Relaxed structures: WTiV2O8

Shear strain was applied to WTiV2O8 between [010] and [001]. The strain is the decrease of the right angle between them, in hundredths of a radian. Indices refer to the conventional cell of the ordered crystal (Pm). Only the atoms relaxed in the strained cells.

WTiV2O8 (Pm), +1.8% shear strain between [010] and [001], spin-polarized, relaxed in PBE (VASP):
12
Lattice="-0.0007 -0.0832 4.6854 2.9182 0.0263 0 0.0845 9.3884 -0.0001" pbc="T T T"
V 1.506 4.78 0.014
O 0.041 3.749 0.888
O 0.086 8.411 1.021
O 1.468 1.381 1.369
O 1.521 6.07 1.424
Ti 0.035 2.47 2.273
V 0.063 6.858 2.376
O 1.477 3.236 3.216
O 1.53 7.928 3.362
O 2.907 0.905 3.726
O 2.963 5.586 3.76
W 1.539 9.284 4.683

WTiV2O8 (Pm), +3.6% shear strain between [010] and [001], spin-polarized, relaxed in PBE (VASP):
12
Lattice="-0.0015 -0.0832 4.6854 2.9182 0.0525 0 0.169 9.3884 -0.0001" pbc="T T T"
V 1.554 4.793 0.014
O 0.084 3.749 0.888
O 0.171 8.409 1.019
O 1.476 1.391 1.37
O 1.585 6.083 1.425
Ti 0.07 2.472 2.274
V 0.125 6.857 2.375
O 1.495 3.25 3.217
O 1.599 7.942 3.36
O 2.896 0.932 3.727
O 3.009 5.613 3.761
W 1.617 9.297 4.682

WTiV2O8 (Pm), +5.4% shear strain between [010] and [001], spin-polarized, relaxed in PBE (VASP):
12
Lattice="-0.0022 -0.0832 4.6854 2.9182 0.0788 0 0.2535 9.3884 -0.0001" pbc="T T T"
V 1.6 4.808 0.013
O 0.126 3.748 0.889
O 0.257 8.408 1.015
O 1.485 1.4 1.371
O 1.648 6.095 1.425
Ti 0.103 2.475 2.277
V 0.187 6.856 2.374
O 1.514 3.264 3.218
O 1.671 7.958 3.357
O 2.885 0.958 3.728
O 3.054 5.641 3.762
W 1.696 9.31 4.681
